Relaxed structures: ScAlO3

Hydrostatic pressure was applied to ScAlO3. The atoms and the lattice relaxed at each pressure.

ScAlO3 (I4/mcm), at 4 GPa, relaxed in PBEsol (VASP):
{"group": "I4/mcm", "cell": {"a": 5.064, "c": 7.145}, "sites": [["Al", "4c", 0, 0, 0], ["O", "4a", 0, 0, 0.25], ["O", "8h", 0.173, 0.327, 0], ["Sc", "4b", 0, 0.5, 0.25]]}

ScAlO3 (I4/mcm), at 8 GPa, relaxed in PBEsol (VASP):
{"group": "I4/mcm", "cell": {"a": 5.027, "c": 7.125}, "sites": [["Al", "4c", 0, 0, 0], ["O", "4a", 0, 0, 0.25], ["O", "8h", 0.1732, 0.3268, 0], ["Sc", "4b", 0, 0.5, 0.25]]}

ScAlO3 (I4/mcm), at 16 GPa, relaxed in PBEsol (VASP):
{"group": "I4/mcm", "cell": {"a": 4.964, "c": 7.086}, "sites": [["Al", "4c", 0, 0, 0], ["O", "4a", 0, 0, 0.25], ["O", "8h", 0.1735, 0.3265, 0], ["Sc", "4b", 0, 0.5, 0.25]]}
